Relaxed structures: Ge2TeSe

Sheets with different numbers of (001) layers were taken from layered Ge2TeSe, stacked as in the bulk. Indices refer to the conventional cell of the ordered crystal (Pmc21). Each sheet stands free in vacuum, and its atoms and in-plane lattice relaxed.

A sheet of Ge2TeSe (Pmc21), 1 layer, relaxed in rev-vdW-DF2 (Quantum ESPRESSO):
4
Lattice="4.3429 0 0 0 4.0793 0 0 0 15.7576" pbc="T T F"
Te 2.267 3.06 6.358
Ge 0.339 1.02 6.677
Ge 2.682 3.06 9.088
Se 0.067 1.02 9.188

A sheet of Ge2TeSe (Pmc21), 2 layers, relaxed in rev-vdW-DF2 (Quantum ESPRESSO) (doubtful: the cells may differ in a second way, such as a distortion that only some of them made, so their differences needn't come from the stated change):
8
Lattice="4.2753 0 0 0 4.0832 0 0 0 21.5308" pbc="T T F"
Te 3.167 3.062 6.204
Ge 1.234 1.021 6.584
Ge 3.51 3.062 8.988
Se 1 1.021 9.138
Te 3.245 3.062 12.245
Ge 0.928 1.021 12.499
Ge 2.87 3.062 15.002
Se 1.147 1.021 15.057

A sheet of Ge2TeSe (Pmc21), 3 layers, relaxed in rev-vdW-DF2 (Quantum ESPRESSO):
12
Lattice="4.378 0 0 0 4.0865 0 0 0 27.304" pbc="T T F"
Te 2.51 3.065 6.335
Ge 0.59 1.022 6.578
Se 0.297 1.022 9.094
Ge 2.958 3.065 9.087
Ge 1.832 1.022 12.308
Te 4.295 3.065 12.258
Se 2.088 1.022 14.849
Ge 3.785 3.065 14.99
Te 2.056 3.065 18.037
Ge 0.138 1.022 18.2
Se 4.225 1.022 20.727
Ge 2.514 3.065 20.752

A sheet of Ge2TeSe (Pmc21), 4 layers, relaxed in rev-vdW-DF2 (Quantum ESPRESSO):
16
Lattice="4.3884 0 0 0 4.0777 0 0 0 33.0772" pbc="T T F"
Te 2.315 3.058 6.388
Ge 0.397 1.019 6.584
Se 0.106 1.019 9.104
Ge 2.783 3.058 9.145
Ge 1.785 1.019 12.309
Te 4.262 3.058 12.268
Se 2.064 1.019 14.85
Ge 3.763 3.058 15.006
Te 2.149 3.058 18.043
Ge 0.236 1.019 18.064
Se 4.367 1.019 20.603
Ge 2.675 3.058 20.771
Te 0.038 3.058 23.787
Ge 1.958 1.019 23.927
Se 2.249 1.019 26.456
Ge 3.961 3.058 26.502
